Relaxed structures: Sr2Ir2InSi

In Sr2Ir2InSi, every Ir atom was replaced by Cu or Pt. Each began in the structure of Sr2Ir2InSi, and the atoms and the lattice relaxed within its symmetry.

Sr2Ir2InSi (P4mm), relaxed in optB86b-vdW (VASP):
{"group": "P4mm", "cell": {"a": 4.347, "c": 7.583}, "sites": [["In", "1a", 0, 0, 0.4838], ["Ir", "2c", 0, 0.5, 0.7013], ["Si", "1b", 0.5, 0.5, 0.841], ["Sr", "1a", 0, 0, 0.0016], ["Sr", "1b", 0.5, 0.5, 0.3644]]}

Sr2Ir2InSi (P4mm), relaxed in vdW-DF2 (VASP):
{"group": "P4mm", "cell": {"a": 4.512, "c": 7.677}, "sites": [["In", "1a", 0, 0, 0.4779], ["Ir", "2c", 0, 0.5, 0.7029], ["Si", "1b", 0.5, 0.5, 0.8419], ["Sr", "1a", 0, 0, 0.9988], ["Sr", "1b", 0.5, 0.5, 0.369]]}

Sr2Ir2InSi (P4mm), relaxed in HSEsol+SOC (our DFT code):
{"group": "P4mm", "cell": {"a": 4.294, "c": 7.712}, "sites": [["In", "1a", 0, 0, 0.4919], ["Ir", "2c", 0, 0.5, 0.7012], ["Si", "1b", 0.5, 0.5, 0.8319], ["Sr", "1a", 0, 0, 0.9982], ["Sr", "1b", 0.5, 0.5, 0.3689]]}

Sr2Ir2InSi (P4mm), relaxed in rev-vdW-DF2 (CP2K):
{"group": "P4mm", "cell": {"a": 4.351, "c": 7.649}, "sites": [["In", "1a", 0, 0, 0.4846], ["Ir", "2c", 0, 0.5, 0.7019], ["Si", "1b", 0.5, 0.5, 0.8393], ["Sr", "1a", 0, 0, 0.0004], ["Sr", "1b", 0.5, 0.5, 0.3652]]}

Sr2Cu2InSi (P4mm), relaxed in PBEsol (our DFT code):
{"group": "P4mm", "cell": {"a": 4.409, "c": 7.171}, "sites": [["Cu", "2c", 0, 0.5, 0.7026], ["In", "1a", 0, 0, 0.4928], ["Si", "1b", 0.5, 0.5, 0.8433], ["Sr", "1a", 0, 0, 0.999], ["Sr", "1b", 0.5, 0.5, 0.353]]}

Sr2Cu2InSi (P4mm), relaxed in optB86b-vdW (VASP):
{"group": "P4mm", "cell": {"a": 4.455, "c": 7.152}, "sites": [["Cu", "2c", 0, 0.5, 0.7025], ["In", "1a", 0, 0, 0.4887], ["Si", "1b", 0.5, 0.5, 0.8486], ["Sr", "1a", 0, 0, 0.9996], ["Sr", "1b", 0.5, 0.5, 0.3515]]}

Sr2Cu2InSi (P4mm), relaxed in vdW-DF2 (VASP):
{"group": "P4mm", "cell": {"a": 4.638, "c": 7.297}, "sites": [["Cu", "2c", 0, 0.5, 0.7047], ["In", "1a", 0, 0, 0.4781], ["Si", "1b", 0.5, 0.5, 0.8554], ["Sr", "1a", 0, 0, 0.994], ["Sr", "1b", 0.5, 0.5, 0.3565]]}

Sr2Cu2InSi (P4mm), relaxed in r2SCAN+SOC (our DFT code):
{"group": "P4mm", "cell": {"a": 4.458, "c": 7.243}, "sites": [["Cu", "2c", 0, 0.5, 0.7024], ["In", "1a", 0, 0, 0.4936], ["Si", "1b", 0.5, 0.5, 0.8418], ["Sr", "1a", 0, 0, 0.9971], ["Sr", "1b", 0.5, 0.5, 0.3559]]}

Sr2Cu2InSi (P4mm), relaxed in HSE06 (our DFT code):
{"group": "P4mm", "cell": {"a": 4.484, "c": 7.293}, "sites": [["Cu", "2c", 0, 0.5, 0.7036], ["In", "1a", 0, 0, 0.4926], ["Si", "1b", 0.5, 0.5, 0.8427], ["Sr", "1a", 0, 0, 0.9977], ["Sr", "1b", 0.5, 0.5, 0.3531]]}

Sr2Cu2InSi (P4mm), relaxed in HSEsol+SOC (our DFT code):
{"group": "P4mm", "cell": {"a": 4.429, "c": 7.205}, "sites": [["Cu", "2c", 0, 0.5, 0.7029], ["In", "1a", 0, 0, 0.4939], ["Si", "1b", 0.5, 0.5, 0.8425], ["Sr", "1a", 0, 0, 0.9983], ["Sr", "1b", 0.5, 0.5, 0.3528]]}

Sr2Pt2InSi (P4mm), unstable to distortion according to a learned potential, relaxed in PBEsol (our DFT code):
{"group": "P4mm", "cell": {"a": 4.487, "c": 7.284}, "sites": [["In", "1a", 0, 0, 0.4852], ["Pt", "2c", 0, 0.5, 0.703], ["Si", "1b", 0.5, 0.5, 0.8425], ["Sr", "1a", 0, 0, 0.9998], ["Sr", "1b", 0.5, 0.5, 0.3598]]}

Sr2Pt2InSi (P4mm), unstable to distortion according to a learned potential, relaxed in vdW-DF2 (VASP):
{"group": "P4mm", "cell": {"a": 4.79, "c": 7.224}, "sites": [["In", "1a", 0, 0, 0.4762], ["Pt", "2c", 0, 0.5, 0.7058], ["Si", "1b", 0.5, 0.5, 0.8451], ["Sr", "1a", 0, 0, 0.9928], ["Sr", "1b", 0.5, 0.5, 0.3676]]}

Sr2Pt2InSi (P4mm), unstable to distortion according to a learned potential, relaxed in r2SCAN+SOC (our DFT code):
{"group": "P4mm", "cell": {"a": 4.527, "c": 7.36}, "sites": [["In", "1a", 0, 0, 0.4876], ["Pt", "2c", 0, 0.5, 0.7029], ["Si", "1b", 0.5, 0.5, 0.839], ["Sr", "1a", 0, 0, 0.9979], ["Sr", "1b", 0.5, 0.5, 0.363]]}

Sr2Pt2InSi (P4mm), unstable to distortion according to a learned potential, relaxed in HSE06 (our DFT code):
{"group": "P4mm", "cell": {"a": 4.555, "c": 7.362}, "sites": [["In", "1a", 0, 0, 0.4934], ["Pt", "2c", 0, 0.5, 0.704], ["Si", "1b", 0.5, 0.5, 0.8324], ["Sr", "1a", 0, 0, 0.9981], ["Sr", "1b", 0.5, 0.5, 0.3615]]}

Sr2Pt2InSi (P4mm), unstable to distortion according to a learned potential, relaxed in HSEsol+SOC (our DFT code):
{"group": "P4mm", "cell": {"a": 4.501, "c": 7.304}, "sites": [["In", "1a", 0, 0, 0.4923], ["Pt", "2c", 0, 0.5, 0.7032], ["Si", "1b", 0.5, 0.5, 0.8345], ["Sr", "1a", 0, 0, 0.9987], ["Sr", "1b", 0.5, 0.5, 0.3615]]}

Sr2Pt2InSi (P4mm), unstable to distortion according to a learned potential, relaxed in rev-vdW-DF2 (CP2K):
{"group": "P4mm", "cell": {"a": 4.558, "c": 7.269}, "sites": [["In", "1a", 0, 0, 0.4817], ["Pt", "2c", 0, 0.5, 0.7036], ["Si", "1b", 0.5, 0.5, 0.8463], ["Sr", "1a", 0, 0, 0.9983], ["Sr", "1b", 0.5, 0.5, 0.3598]]}

Sr2Cu2InSi (P4mm), held on the lattice of Sr2Ir2InSi, relaxed in r2SCAN (our DFT code):
{"group": "P4mm", "cell": {"a": 4.348, "c": 7.732}, "sites": [["Cu", "2c", 0, 0.5, 0.702], ["In", "1a", 0, 0, 0.5004], ["Si", "1b", 0.5, 0.5, 0.8365], ["Sr", "1a", 0, 0, 0.9915], ["Sr", "1b", 0.5, 0.5, 0.3609]]}

Sr2Cu2InSi (P4mm), held on the lattice of Sr2Ir2InSi, relaxed in PBEsol (our DFT code):
{"group": "P4mm", "cell": {"a": 4.309, "c": 7.639}, "sites": [["Cu", "2c", 0, 0.5, 0.7021], ["In", "1a", 0, 0, 0.4988], ["Si", "1b", 0.5, 0.5, 0.8388], ["Sr", "1a", 0, 0, 0.994], ["Sr", "1b", 0.5, 0.5, 0.3576]]}

Sr2Cu2InSi (P4mm), held on the lattice of Sr2Ir2InSi, relaxed in vdW-DF2 (VASP):
{"group": "P4mm", "cell": {"a": 4.513, "c": 7.676}, "sites": [["Cu", "2c", 0, 0.5, 0.705], ["In", "1a", 0, 0, 0.4826], ["Si", "1b", 0.5, 0.5, 0.8521], ["Sr", "1a", 0, 0, 0.9937], ["Sr", "1b", 0.5, 0.5, 0.3549]]}

Sr2Cu2InSi (P4mm), held on the lattice of Sr2Ir2InSi, relaxed in r2SCAN+SOC (our DFT code):
{"group": "P4mm", "cell": {"a": 4.343, "c": 7.745}, "sites": [["Cu", "2c", 0, 0.5, 0.7019], ["In", "1a", 0, 0, 0.5006], ["Si", "1b", 0.5, 0.5, 0.8365], ["Sr", "1a", 0, 0, 0.9914], ["Sr", "1b", 0.5, 0.5, 0.361]]}

Sr2Cu2InSi (P4mm), held on the lattice of Sr2Ir2InSi, relaxed in HSE06 (our DFT code):
{"group": "P4mm", "cell": {"a": 4.334, "c": 7.803}, "sites": [["Cu", "2c", 0, 0.5, 0.7032], ["In", "1a", 0, 0, 0.5002], ["Si", "1b", 0.5, 0.5, 0.8381], ["Sr", "1a", 0, 0, 0.9926], ["Sr", "1b", 0.5, 0.5, 0.3559]]}

Sr2Cu2InSi (P4mm), held on the lattice of Sr2Ir2InSi, relaxed in HSEsol+SOC (our DFT code):
{"group": "P4mm", "cell": {"a": 4.294, "c": 7.711}, "sites": [["Cu", "2c", 0, 0.5, 0.7025], ["In", "1a", 0, 0, 0.5013], ["Si", "1b", 0.5, 0.5, 0.8375], ["Sr", "1a", 0, 0, 0.9927], ["Sr", "1b", 0.5, 0.5, 0.3568]]}

Sr2Cu2InSi (P4mm), held on the lattice of Sr2Ir2InSi, relaxed in rev-vdW-DF2 (CP2K):
{"group": "P4mm", "cell": {"a": 4.352, "c": 7.648}, "sites": [["Cu", "2c", 0, 0.5, 0.7032], ["In", "1a", 0, 0, 0.4936], ["Si", "1b", 0.5, 0.5, 0.8455], ["Sr", "1a", 0, 0, 0.9948], ["Sr", "1b", 0.5, 0.5, 0.353]]}
